Trigonal HfTa3C3Si from first principles

HfTa3C3Si was modelled from ZrTa3C3Si (R3m; itself made from TaC by substitution) by replacing Zr by Hf.

Method
r2SCAN: meta-GGA DFT (our DFT code), gave the structure
MACE-MPA-0: machine-learned potential, relaxed for itself

Computing times, on virtual CPUs of a shared AMD EPYC server
Method | k-points | One run
r2SCAN (our DFT code) | 14×14×14 | 3.8 min on 1 CPU
r2SCAN (VASP) | 14×14×14 | not given
r2SCAN (our DFT code, second run) | 14×14×14 | 2 min on 1 CPU
HSE06 (our DFT code) | 11×11×11 | 56 s on 16 CPUs
MACE-MPA-0 | n/a | under 1 s on 1 CPU
One run is the wall time to compute the 8-atom cell from scratch, at fixed geometry with those k-points, plus any analysis of its bands, orbitals and charges, which differs between methods.

A machine-learned potential finds that this structure, once disturbed, distorts and gains at least 17 meV per atom. The formation energy's elemental references include diamond-cubic C. The density of states is a broadened average over interpolated bands, and can be 20% or more from the value at the Fermi level itself.

Properties
Property | Method and value
Formation energy (eV/atom) | r2SCAN gives −0.689, MACE-MPA-0 gives −0.635
Volume per atom (Å³) | r2SCAN gives 12.89, MACE-MPA-0 gives 12.95
Bulk modulus (GPa) | MACE-MPA-0 gives 224
Density of states at E_F (states/eV per atom) | r2SCAN gives 0.46

It has no band gap in r2SCAN, and the states at the Fermi level are mainly Ta d. It has none in HSE06 either.

Stability
At 0 K, MACE-MPA-0 finds it unstable, with imaginary vibration in a supercell of 32 atoms (down to 167i cm⁻¹).

Structure
The crystal is trigonal (R3m). Its primitive cell in extended XYZ format, in Å:
8
Lattice="-3.1588 0 0 1.5794 -2.7356 0 1.5794 0.9119 11.9308" pbc="T T T"
C 1.579 -0.912 10.114
C 0 -1.824 7.532
C 0 0 4.751
Si -1.579 -0.912 1.484
Hf 1.579 -0.912 6.152
Ta 0 -1.824 11.272
Ta 0 0 8.818
Ta 0 -1.824 3.565